Computed properties of PrAuCd (P63/mmc)

This crystal was derived from PrAuSn (P63/mmc) by replacing Sn by Cd.

VASP relaxed the cell in PBE, with PBE PAW potentials (Cd, Pr, Au), a 500 eV cutoff, Gaussian smearing of 0.1 eV. A copy was also relaxed with the machine-learned potential PET-OMat-S.

Computing times, on virtual CPUs of a shared server
Method | k-points | One run
PBE (VASP) | 9×9×5 | 2.3 min on 6 CPUs
PET-OMat-S | n/a | under 1 s on 1 CPU
One run is the wall time to compute the 6-atom cell from scratch, at fixed geometry with those k-points, plus any analysis of its bands, orbitals and charges, which differs between methods.

A machine-learned potential finds that this structure, once disturbed, distorts and gains at least 29 meV per atom. The density of states is a broadened average over interpolated bands, and can be 20% or more from the value at the Fermi level itself. PBE: Without U the 4f levels lie too near the Fermi level. The spins were started parallel, and another order may lie lower.

Hexagonal, P63/mmc (No. 194), with a = 4.930 Å, c = 6.945 Å
Cd 2c (1/3, 2/3, 1/4)
Pr 2a (0, 0, 0)
Au 2d (2/3, 1/3, 1/4)

At 0 K, PET-OMat-S finds it unstable, with imaginary vibration in a supercell of 48 atoms (down to 30i cm⁻¹).

Property | PBE | PET-OMat-S
Formation energy (eV/atom) | −0.634 | −0.602
Spin moment per atom (μB) | 0.81 | n/a
Volume per atom (Å³) | 24.36 | 24.61
Bulk modulus (GPa) | n/a | 61
Density of states at E_F (states/eV per atom) | 1.95 | n/a

It has no band gap in PBE, and the states at the Fermi level are mainly Pr f.